Computed properties of NaAlNb2O6 (P4/mmm)

This crystal was built from KScNb2O6 (P4/mmm; itself made from SrTiO3 by substitution) by replacing K by Na, then replacing Sc by Al.

PBE: plane-wave DFT (VASP), gave the structure
MACE-MPA-0: machine-learned potential, relaxed for itself

Computing times, on virtual CPUs of a shared server
Method | k-points | One run
PBE (VASP) | 7×7×4 | 2.1 min on 1 CPU
MACE-MPA-0 | n/a | under 1 s on 1 CPU
One run is the wall time to compute the 10-atom cell from scratch, at fixed geometry with those k-points, plus any analysis of its bands, orbitals and charges, which differs between methods.

A machine-learned potential finds that this structure, once disturbed, distorts and gains at least 213 meV per atom. The density of states is a broadened average over interpolated bands, and can be 20% or more from the value at the Fermi level itself.

Formation energy (eV/atom): PBE gives −2.195
Volume per atom (Å³): PBE gives 12.75, MACE-MPA-0 gives 13.10
Density of states at E_F (states/eV per atom): PBE gives 0.18

It has no band gap in PBE, and the states at the Fermi level are mainly Nb d, Al s and O p.

At 0 K, MACE-MPA-0 finds it unstable, with imaginary vibration at the zone centre (down to 181i cm⁻¹).

data_NaAlNb2O6
_symmetry_space_group_name_H-M 'P4/mmm'
_symmetry_Int_Tables_number 123
_cell_length_a 3.991
_cell_length_b 3.991
_cell_length_c 8.007
_cell_angle_alpha 90
_cell_angle_beta 90
_cell_angle_gamma 90
loop_
_atom_site_label
_atom_site_fract_x
_atom_site_fract_y
_atom_site_fract_z
O1 0 0.5 0.2459
O2 0.5 0.5 0
O3 0.5 0.5 0.5
Na1 0 0 0
Al1 0 0 0.5
Nb1 0.5 0.5 0.2469